Relaxed structures: MgCdSn2O6

One point defect at a time was put into MgCdSn2O6: Mg vacancy; Cd-on-Sn antisite (site 2 of 2). The perfect cell has 40 atoms. Its lattice was held, and the atoms relaxed.

A neutral Cd-on-Sn antisite (site 2 of 2) in MgCdSn2O6 (R3), 40-atom cell, spin-polarized, relaxed in PBEsol (VASP):
{"group": "R3", "cell": {"a": 10.795, "c": 14.427}, "sites": [["Cd", "3a", 0, 0, 0.6383], ["Cd", "3a", 0, 0, 0.8508], ["Cd", "9b", 0.1665, 0.8311, 0.9634], ["Mg", "3a", 0, 0, 0.3572], ["Mg", "9b", 0.1673, 0.3354, 0.691], ["O", "9b", 0.0008, 0.3458, 0.7562], ["O", "9b", 0.0116, 0.8331, 0.0892], ["O", "9b", 0.0126, 0.6999, 0.5822], ["O", "9b", 0.0134, 0.1981, 0.5828], ["O", "9b", 0.0213, 0.1533, 0.2497], ["O", "9b", 0.1623, 0.1615, 0.7517], ["O", "9b", 0.1693, 0.6798, 0.0893], ["O", "9b", 0.176, 0.4739, 0.5847], ["Sn", "3a", 0, 0, 0.1486], ["Sn", "9b", 0.001, 0.5008, 0.1478], ["Sn", "9b", 0.1663, 0.3334, 0.1804]]}
